Orthorhombic LiNb2O5 from first principles

LiNb2O5 was built from LiV2O5 (Pnma) by replacing V by Nb.

VASP relaxed the cell in r2SCAN, with PBE PAW potentials (Li_sv, O, Nb_sv), a 520 eV cutoff, Gaussian smearing of 0.1 eV. A copy was also relaxed with the machine-learned potential CHGNet 0.3.0.

Computing times, on virtual CPUs of a shared Intel Xeon server
Method | k-points | One run
r2SCAN (VASP) | 5×5×4 | 4.4 min on 16 CPUs
HSEsol (VASP) | 3×3×3 | 33 min on 16 CPUs
CHGNet 0.3.0 | n/a | under 1 s on 1 CPU
One run is the wall time to compute the 32-atom cell from scratch, at fixed geometry with those k-points, plus any analysis of its bands, orbitals and charges, which differs between methods.

The density of states is a broadened average over interpolated bands, and can be 20% or more from the value at the Fermi level itself. A review of the runs doubts the band gap and density of states, as a missing or small moment may come from starting with too little spin, or none.

Property | Method and value
Formation energy (eV/atom) | r2SCAN gives −2.720
Volume per atom (Å³) | r2SCAN gives 13.41, CHGNet 0.3.0 gives 14.01
Density of states within 0.4 eV of E_F (states/eV per atom) | r2SCAN gives 0.43

It has no band gap in r2SCAN, and the states at the Fermi level are mainly Nb d.

At 0 K, CHGNet 0.3.0 finds it unstable against strain.

The crystal is orthorhombic, Pnma (No. 62), with a = 7.699 Å, b = 7.160 Å, c = 7.784 Å. Its sites are Li 4a (0, 0, 0); O 4c (0.059, 1/4, 0.501), 4c (0.379, 1/4, 0.310), 8d (0.121, 0.532, 0.222), 4c (0.166, 1/4, 0.985); Nb 4c (0.138, 1/4, 0.260), 4c (0.133, 3/4, 0.353).